Relaxed structures: NaBa3RuO6

In NaBa3RuO6, one Ba atom in 12 was replaced by K, Y or Cs. All runs used one cell of 44 atoms, in which the atoms and the lattice relaxed.

NaBa3RuO6 (R-3c), spin-polarized, not the ground state, relaxed in r2SCAN:
{"group": "R-3c", "cell": {"a": 10.144, "c": 11.87}, "sites": [["Ba", "18e", 0, 0.3566, 0.25], ["Na", "6a", 0, 0, 0.25], ["O", "36f", 0.0173, 0.1664, 0.4018], ["Ru", "6b", 0, 0, 0]]}

NaBa3RuO6 (R-3c), spin-polarized, not the ground state, relaxed in PBEsol:
{"group": "R-3c", "cell": {"a": 10.028, "c": 11.829}, "sites": [["Ba", "18e", 0, 0.3571, 0.25], ["Na", "6a", 0, 0, 0.25], ["O", "36f", 0.0176, 0.168, 0.4018], ["Ru", "6b", 0, 0, 0]]}

NaBa3RuO6 (R-3c), spin-polarized, not the ground state, relaxed in r2SCAN+rVV10:
{"group": "R-3c", "cell": {"a": 10.103, "c": 11.806}, "sites": [["Ba", "18e", 0, 0.3566, 0.25], ["Na", "6a", 0, 0, 0.25], ["O", "36f", 0.0172, 0.1667, 0.4012], ["Ru", "6b", 0, 0, 0]]}

K substituting for Ba in NaBa3RuO6 (R-3c), 1 in 12, spin-polarized, not the ground state, relaxed in r2SCAN:
{"group": "C2", "cell": {"a": 16.831, "b": 10.137, "c": 9.832, "beta": 123.07}, "sites": [["Ba", "2a", 0, 0.5189, 0], ["Ba", "4c", 0.0706, 0.1944, 0.8885], ["Ba", "4c", 0.0715, 0.7007, 0.3954], ["Ba", "4c", 0.1769, 0.053, 0.3575], ["Ba", "4c", 0.1785, 0.5526, 0.857], ["Ba", "4c", 0.2485, 0.2307, 0.7481], ["K", "2b", 0, 0.0178, 0.5], ["Na", "2a", 0, 0.8734, 0], ["Na", "2b", 0, 0.3723, 0.5], ["Na", "4c", 0.2497, 0.8752, 0.7508], ["O", "4c", 0.005, 0.9395, 0.237], ["O", "4c", 0.0069, 0.442, 0.742], ["O", "4c", 0.0854, 0.7167, 0.9433], ["O", "4c", 0.0859, 0.2214, 0.4389], ["O", "4c", 0.0998, 0.2851, 0.1761], ["O", "4c", 0.1018, 0.7792, 0.6831], ["O", "4c", 0.1508, 0.4683, 0.5719], ["O", "4c", 0.1509, 0.9658, 0.0748], ["O", "4c", 0.1655, 0.535, 0.3083], ["O", "4c", 0.1685, 0.0298, 0.8162], ["O", "4c", 0.242, 0.3072, 0.005], ["O", "4c", 0.2423, 0.8112, 0.5088], ["Ru", "4c", 0.1251, 0.3765, 0.3742], ["Ru", "4c", 0.1252, 0.8746, 0.8753]]}

K substituting for Ba in NaBa3RuO6 (R-3c), 1 in 12, spin-polarized, not the ground state, relaxed in PBEsol:
{"group": "C2", "cell": {"a": 16.757, "b": 10.024, "c": 9.776, "beta": 123.46}, "sites": [["Ba", "2a", 0, 0.5185, 0], ["Ba", "4c", 0.0705, 0.1941, 0.8884], ["Ba", "4c", 0.0713, 0.7005, 0.3949], ["Ba", "4c", 0.1772, 0.0533, 0.3574], ["Ba", "4c", 0.1786, 0.5527, 0.8574], ["Ba", "4c", 0.2486, 0.2312, 0.7482], ["K", "2b", 0, 0.0176, 0.5], ["Na", "2a", 0, 0.8732, 0], ["Na", "2b", 0, 0.3721, 0.5], ["Na", "4c", 0.2496, 0.8753, 0.7508], ["O", "4c", 0.0058, 0.94, 0.2383], ["O", "4c", 0.0076, 0.4424, 0.7436], ["O", "4c", 0.0856, 0.7152, 0.9437], ["O", "4c", 0.0863, 0.22, 0.4389], ["O", "4c", 0.0992, 0.2844, 0.1748], ["O", "4c", 0.1011, 0.7782, 0.682], ["O", "4c", 0.1514, 0.4691, 0.5729], ["O", "4c", 0.1517, 0.9664, 0.0762], ["O", "4c", 0.1653, 0.5365, 0.3082], ["O", "4c", 0.1686, 0.0313, 0.8165], ["O", "4c", 0.2412, 0.3066, 0.0033], ["O", "4c", 0.2416, 0.811, 0.5074], ["Ru", "4c", 0.1252, 0.3766, 0.3741], ["Ru", "4c", 0.1253, 0.8745, 0.8756]]}

K substituting for Ba in NaBa3RuO6 (R-3c), 1 in 12, spin-polarized, not the ground state, relaxed in r2SCAN+rVV10:
{"group": "C2", "cell": {"a": 16.744, "b": 10.094, "c": 9.777, "beta": 123.0}, "sites": [["Ba", "2a", 0, 0.5188, 0], ["Ba", "4c", 0.0706, 0.1946, 0.8885], ["Ba", "4c", 0.0715, 0.7005, 0.3953], ["Ba", "4c", 0.1769, 0.0529, 0.3577], ["Ba", "4c", 0.1785, 0.5527, 0.857], ["Ba", "4c", 0.2484, 0.2308, 0.7482], ["K", "2b", 0, 0.0178, 0.5], ["Na", "2a", 0, 0.8735, 0], ["Na", "2b", 0, 0.3723, 0.5], ["Na", "4c", 0.2497, 0.8752, 0.7506], ["O", "4c", 0.0055, 0.9398, 0.2376], ["O", "4c", 0.0073, 0.4422, 0.742], ["O", "4c", 0.085, 0.7166, 0.9432], ["O", "4c", 0.0854, 0.2209, 0.4391], ["O", "4c", 0.0998, 0.2849, 0.1754], ["O", "4c", 0.1018, 0.7794, 0.6821], ["O", "4c", 0.1507, 0.966, 0.0751], ["O", "4c", 0.1507, 0.4683, 0.5727], ["O", "4c", 0.1657, 0.5351, 0.3081], ["O", "4c", 0.1686, 0.0302, 0.8153], ["O", "4c", 0.2418, 0.3072, 0.0054], ["O", "4c", 0.2421, 0.8106, 0.5088], ["Ru", "4c", 0.125, 0.3763, 0.3742], ["Ru", "4c", 0.1251, 0.8748, 0.8748]]}

Y substituting for Ba in NaBa3RuO6 (R-3c), 1 in 12, spin-polarized, not the ground state, relaxed in r2SCAN:
{"group": "C2", "cell": {"a": 16.862, "b": 10.12, "c": 9.673, "beta": 123.28}, "sites": [["Ba", "2a", 0, 0.5186, 0], ["Ba", "4c", 0.0723, 0.2, 0.891], ["Ba", "4c", 0.0725, 0.695, 0.395], ["Ba", "4c", 0.1782, 0.0508, 0.3613], ["Ba", "4c", 0.1789, 0.5548, 0.857], ["Ba", "4c", 0.2499, 0.231, 0.7525], ["Na", "2a", 0, 0.8784, 0], ["Na", "2b", 0, 0.3756, 0.5], ["Na", "4c", 0.2477, 0.8736, 0.7406], ["O", "4c", 0.009, 0.4417, 0.7418], ["O", "4c", 0.0132, 0.9451, 0.2814], ["O", "4c", 0.0759, 0.2054, 0.4482], ["O", "4c", 0.0807, 0.7236, 0.9348], ["O", "4c", 0.0975, 0.2783, 0.1777], ["O", "4c", 0.0993, 0.7785, 0.6685], ["O", "4c", 0.144, 0.9745, 0.0582], ["O", "4c", 0.1492, 0.036, 0.7652], ["O", "4c", 0.1514, 0.4623, 0.5807], ["O", "4c", 0.1654, 0.5264, 0.3092], ["O", "4c", 0.245, 0.8005, 0.5046], ["O", "4c", 0.2453, 0.3172, 0.0151], ["Ru", "4c", 0.1203, 0.8776, 0.859], ["Ru", "4c", 0.1231, 0.3714, 0.3769], ["Y", "2b", 0, 0.04, 0.5]]}

Y substituting for Ba in NaBa3RuO6 (R-3c), 1 in 12, spin-polarized, not the ground state, relaxed in PBEsol:
{"group": "C2", "cell": {"a": 16.771, "b": 10.0, "c": 9.617, "beta": 123.58}, "sites": [["Ba", "2a", 0, 0.5179, 0], ["Ba", "4c", 0.0721, 0.6949, 0.3944], ["Ba", "4c", 0.0724, 0.1996, 0.8911], ["Ba", "4c", 0.1782, 0.0517, 0.3613], ["Ba", "4c", 0.1792, 0.5548, 0.8576], ["Ba", "4c", 0.2497, 0.7314, 0.2467], ["Na", "2a", 0, 0.8783, 0], ["Na", "2b", 0, 0.3764, 0.5], ["Na", "4c", 0.248, 0.8736, 0.7409], ["O", "4c", 0.0095, 0.4419, 0.743], ["O", "4c", 0.0139, 0.9457, 0.2817], ["O", "4c", 0.0765, 0.2054, 0.4484], ["O", "4c", 0.0809, 0.7217, 0.9351], ["O", "4c", 0.0967, 0.2776, 0.1762], ["O", "4c", 0.0987, 0.7783, 0.667], ["O", "4c", 0.1448, 0.9746, 0.0602], ["O", "4c", 0.1494, 0.0373, 0.7662], ["O", "4c", 0.1523, 0.4634, 0.5825], ["O", "4c", 0.1654, 0.5276, 0.3097], ["O", "4c", 0.2445, 0.3157, 0.0138], ["O", "4c", 0.2445, 0.8005, 0.5029], ["Ru", "4c", 0.1205, 0.8775, 0.8595], ["Ru", "4c", 0.1231, 0.3713, 0.3773], ["Y", "2b", 0, 0.0384, 0.5]]}

Y substituting for Ba in NaBa3RuO6 (R-3c), 1 in 12, spin-polarized, not the ground state, relaxed in r2SCAN+rVV10:
{"group": "C2", "cell": {"a": 16.779, "b": 10.072, "c": 9.627, "beta": 123.24}, "sites": [["Ba", "2a", 0, 0.5183, 0], ["Ba", "4c", 0.0723, 0.2, 0.8909], ["Ba", "4c", 0.0725, 0.6947, 0.3945], ["Ba", "4c", 0.1784, 0.0508, 0.3612], ["Ba", "4c", 0.1789, 0.5549, 0.8573], ["Ba", "4c", 0.2499, 0.731, 0.2474], ["Na", "2a", 0, 0.879, 0], ["Na", "2b", 0, 0.3752, 0.5], ["Na", "4c", 0.2478, 0.8736, 0.7406], ["O", "4c", 0.0095, 0.4417, 0.7418], ["O", "4c", 0.0133, 0.9456, 0.2799], ["O", "4c", 0.076, 0.205, 0.4484], ["O", "4c", 0.0805, 0.7232, 0.935], ["O", "4c", 0.0977, 0.2782, 0.177], ["O", "4c", 0.0988, 0.78, 0.667], ["O", "4c", 0.1444, 0.9741, 0.0598], ["O", "4c", 0.1498, 0.0363, 0.7663], ["O", "4c", 0.1511, 0.4624, 0.5811], ["O", "4c", 0.1656, 0.5268, 0.3088], ["O", "4c", 0.2445, 0.8004, 0.5046], ["O", "4c", 0.245, 0.3168, 0.0154], ["Ru", "4c", 0.1204, 0.8777, 0.8596], ["Ru", "4c", 0.1231, 0.3711, 0.3769], ["Y", "2b", 0, 0.0381, 0.5]]}

Cs substituting for Ba in NaBa3RuO6 (R-3c), 1 in 12, spin-polarized, not the ground state, relaxed in r2SCAN:
{"group": "C2", "cell": {"a": 16.817, "b": 10.174, "c": 9.955, "beta": 123.05}, "sites": [["Ba", "2a", 0, 0.5187, 0], ["Ba", "4c", 0.0708, 0.1943, 0.892], ["Ba", "4c", 0.0717, 0.7005, 0.3948], ["Ba", "4c", 0.1772, 0.054, 0.3554], ["Ba", "4c", 0.1777, 0.5515, 0.8561], ["Ba", "4c", 0.2479, 0.2315, 0.7456], ["Cs", "2b", 0, 0.0182, 0.5], ["Na", "2a", 0, 0.87, 0], ["Na", "2b", 0, 0.3757, 0.5], ["Na", "4c", 0.2498, 0.8753, 0.7538], ["O", "4c", 0.0024, 0.9365, 0.2244], ["O", "4c", 0.0065, 0.443, 0.7432], ["O", "4c", 0.0878, 0.2256, 0.4356], ["O", "4c", 0.0879, 0.7143, 0.9495], ["O", "4c", 0.1009, 0.2872, 0.1759], ["O", "4c", 0.1038, 0.7767, 0.6923], ["O", "4c", 0.1501, 0.4709, 0.5677], ["O", "4c", 0.1535, 0.9621, 0.0812], ["O", "4c", 0.1661, 0.5385, 0.3078], ["O", "4c", 0.1727, 0.0263, 0.8294], ["O", "4c", 0.2398, 0.3042, 0.9989], ["O", "4c", 0.2407, 0.8152, 0.51], ["Ru", "4c", 0.1261, 0.3795, 0.3724], ["Ru", "4c", 0.1277, 0.8716, 0.8838]]}

Cs substituting for Ba in NaBa3RuO6 (R-3c), 1 in 12, spin-polarized, not the ground state, relaxed in PBEsol:
{"group": "C2", "cell": {"a": 16.748, "b": 10.056, "c": 9.888, "beta": 123.43}, "sites": [["Ba", "2a", 0, 0.5183, 0], ["Ba", "4c", 0.0707, 0.1939, 0.8916], ["Ba", "4c", 0.0713, 0.7005, 0.3942], ["Ba", "4c", 0.1774, 0.0542, 0.3554], ["Ba", "4c", 0.1778, 0.5517, 0.8566], ["Ba", "4c", 0.2482, 0.2319, 0.746], ["Cs", "2b", 0, 0.018, 0.5], ["Na", "2a", 0, 0.8699, 0], ["Na", "2b", 0, 0.3751, 0.5], ["Na", "4c", 0.2496, 0.8754, 0.7536], ["O", "4c", 0.0033, 0.9374, 0.2262], ["O", "4c", 0.0072, 0.4431, 0.7446], ["O", "4c", 0.0878, 0.7127, 0.9492], ["O", "4c", 0.0881, 0.2238, 0.436], ["O", "4c", 0.1003, 0.2864, 0.1749], ["O", "4c", 0.1029, 0.7759, 0.6906], ["O", "4c", 0.1507, 0.4715, 0.5688], ["O", "4c", 0.1541, 0.9631, 0.0822], ["O", "4c", 0.1658, 0.5398, 0.3076], ["O", "4c", 0.1726, 0.0281, 0.8288], ["O", "4c", 0.2392, 0.3037, 0.9978], ["O", "4c", 0.2401, 0.8148, 0.5086], ["Ru", "4c", 0.1261, 0.3794, 0.3724], ["Ru", "4c", 0.1277, 0.8717, 0.8836]]}

Cs substituting for Ba in NaBa3RuO6 (R-3c), 1 in 12, spin-polarized, not the ground state, relaxed in r2SCAN+rVV10:
{"group": "C2", "cell": {"a": 16.727, "b": 10.131, "c": 9.898, "beta": 122.98}, "sites": [["Ba", "2a", 0, 0.5186, 0], ["Ba", "4c", 0.0707, 0.1943, 0.8919], ["Ba", "4c", 0.0717, 0.7005, 0.3949], ["Ba", "4c", 0.1771, 0.054, 0.3555], ["Ba", "4c", 0.1777, 0.5515, 0.8558], ["Ba", "4c", 0.2475, 0.2314, 0.7454], ["Cs", "2b", 0, 0.0181, 0.5], ["Na", "2a", 0, 0.8699, 0], ["Na", "2b", 0, 0.3756, 0.5], ["Na", "4c", 0.2499, 0.8754, 0.7538], ["O", "4c", 0.0029, 0.9368, 0.2249], ["O", "4c", 0.0069, 0.4432, 0.7431], ["O", "4c", 0.0873, 0.2252, 0.4358], ["O", "4c", 0.0875, 0.7141, 0.9492], ["O", "4c", 0.101, 0.287, 0.1753], ["O", "4c", 0.1038, 0.7768, 0.6912], ["O", "4c", 0.1501, 0.4709, 0.5686], ["O", "4c", 0.1532, 0.9623, 0.0813], ["O", "4c", 0.1664, 0.5387, 0.3076], ["O", "4c", 0.1728, 0.0268, 0.8287], ["O", "4c", 0.2396, 0.3042, 0.9994], ["O", "4c", 0.2405, 0.8146, 0.51], ["Ru", "4c", 0.126, 0.3794, 0.3725], ["Ru", "4c", 0.1276, 0.8718, 0.8834]]}
